Relaxed structures: InGaSeTe

Biaxial strain was applied to InGaSeTe in the (0001) plane. Positive strain is tensile. Indices refer to the conventional cell of the ordered crystal (P-3m1). The atoms and the rest of the lattice relaxed, so that the only stress is the imposed one.

InGaSeTe (P-3m1), relaxed in r2SCAN+rVV10 (VASP):
{"group": "P-3m1", "cell": {"a": 4.032, "c": 17.0}, "sites": [["Ga", "2d", "1/3", "2/3", 0.1551], ["In", "2d", "1/3", "2/3", 0.3086], ["Se", "2d", "1/3", "2/3", 0.9063], ["Te", "2d", "1/3", "2/3", 0.6012]]}

InGaSeTe (P-3m1), relaxed in optB88-vdW (SIESTA):
{"group": "P-3m1", "cell": {"a": 4.139, "c": 17.007}, "sites": [["Ga", "2d", "1/3", "2/3", 0.1535], ["In", "2d", "1/3", "2/3", 0.3098], ["Se", "2d", "1/3", "2/3", 0.9092], ["Te", "2d", "1/3", "2/3", 0.5993]]}

InGaSeTe (P-3m1), -1% biaxial strain in the (0001) plane, relaxed in PBE+D3(BJ) (VASP):
{"group": "P-3m1", "cell": {"a": 4.004, "c": 16.819}, "sites": [["Ga", "2d", "1/3", "2/3", 0.1557], ["In", "2d", "1/3", "2/3", 0.3114], ["Se", "2d", "1/3", "2/3", 0.9085], ["Te", "2d", "1/3", "2/3", 0.5949]]}

InGaSeTe (P-3m1), -1% biaxial strain in the (0001) plane, relaxed in r2SCAN+rVV10 (VASP):
{"group": "P-3m1", "cell": {"a": 3.992, "c": 17.095}, "sites": [["Ga", "2d", "1/3", "2/3", 0.1554], ["In", "2d", "1/3", "2/3", 0.308], ["Se", "2d", "1/3", "2/3", 0.9068], ["Te", "2d", "1/3", "2/3", 0.601]]}

InGaSeTe (P-3m1), -1% biaxial strain in the (0001) plane, relaxed in optB88-vdW (SIESTA):
{"group": "P-3m1", "cell": {"a": 4.097, "c": 17.119}, "sites": [["Ga", "2d", "1/3", "2/3", 0.1545], ["In", "2d", "1/3", "2/3", 0.3096], ["Se", "2d", "1/3", "2/3", 0.9091], ["Te", "2d", "1/3", "2/3", 0.5989]]}

InGaSeTe (P-3m1), +1% biaxial strain in the (0001) plane, relaxed in PBE+D3(BJ) (VASP):
{"group": "P-3m1", "cell": {"a": 4.085, "c": 16.584}, "sites": [["Ga", "2d", "1/3", "2/3", 0.1539], ["In", "2d", "1/3", "2/3", 0.3122], ["Se", "2d", "1/3", "2/3", 0.9086], ["Te", "2d", "1/3", "2/3", 0.5956]]}

InGaSeTe (P-3m1), +1% biaxial strain in the (0001) plane, relaxed in r2SCAN+rVV10 (VASP):
{"group": "P-3m1", "cell": {"a": 4.073, "c": 16.899}, "sites": [["Ga", "2d", "1/3", "2/3", 0.1547], ["In", "2d", "1/3", "2/3", 0.3092], ["Se", "2d", "1/3", "2/3", 0.906], ["Te", "2d", "1/3", "2/3", 0.6014]]}

InGaSeTe (P-3m1), +1% biaxial strain in the (0001) plane, relaxed in optB88-vdW (SIESTA):
{"group": "P-3m1", "cell": {"a": 4.18, "c": 16.886}, "sites": [["Ga", "2d", "1/3", "2/3", 0.1526], ["In", "2d", "1/3", "2/3", 0.3103], ["Se", "2d", "1/3", "2/3", 0.9093], ["Te", "2d", "1/3", "2/3", 0.5995]]}

InGaSeTe (P-3m1), +2% biaxial strain in the (0001) plane, relaxed in PBE+D3(BJ) (VASP):
{"group": "P-3m1", "cell": {"a": 4.126, "c": 16.479}, "sites": [["Ga", "2d", "1/3", "2/3", 0.153], ["In", "2d", "1/3", "2/3", 0.3125], ["Se", "2d", "1/3", "2/3", 0.9087], ["Te", "2d", "1/3", "2/3", 0.5962]]}

InGaSeTe (P-3m1), +2% biaxial strain in the (0001) plane, relaxed in r2SCAN+rVV10 (VASP):
{"group": "P-3m1", "cell": {"a": 4.113, "c": 16.796}, "sites": [["Ga", "2d", "1/3", "2/3", 0.154], ["In", "2d", "1/3", "2/3", 0.3096], ["Se", "2d", "1/3", "2/3", 0.9058], ["Te", "2d", "1/3", "2/3", 0.6018]]}

InGaSeTe (P-3m1), +2% biaxial strain in the (0001) plane, relaxed in optB88-vdW (SIESTA):
{"group": "P-3m1", "cell": {"a": 4.222, "c": 16.769}, "sites": [["Ga", "2d", "1/3", "2/3", 0.1517], ["In", "2d", "1/3", "2/3", 0.3107], ["Se", "2d", "1/3", "2/3", 0.9095], ["Te", "2d", "1/3", "2/3", 0.5998]]}

InGaSeTe (P-3m1), +2% biaxial strain in the (0001) plane, other dimensions held, relaxed in PBE+D3(BJ) (VASP):
{"group": "P-3m1", "cell": {"a": 4.126, "c": 16.688}, "sites": [["Ga", "2d", "1/3", "2/3", 0.1542], ["In", "2d", "1/3", "2/3", 0.3121], ["Se", "2d", "1/3", "2/3", 0.9071], ["Te", "2d", "1/3", "2/3", 0.5974]]}

InGaSeTe (P-3m1), +2% biaxial strain in the (0001) plane, other dimensions held, relaxed in r2SCAN+rVV10 (VASP):
{"group": "P-3m1", "cell": {"a": 4.113, "c": 17.002}, "sites": [["Ga", "2d", "1/3", "2/3", 0.1547], ["In", "2d", "1/3", "2/3", 0.3088], ["Se", "2d", "1/3", "2/3", 0.9047], ["Te", "2d", "1/3", "2/3", 0.6035]]}

InGaSeTe (P-3m1), +2% biaxial strain in the (0001) plane, other dimensions held, relaxed in optB88-vdW (SIESTA):
{"group": "P-3m1", "cell": {"a": 4.222, "c": 16.999}, "sites": [["Ga", "2d", "1/3", "2/3", 0.1531], ["In", "2d", "1/3", "2/3", 0.3103], ["Se", "2d", "1/3", "2/3", 0.9078], ["Te", "2d", "1/3", "2/3", 0.601]]}
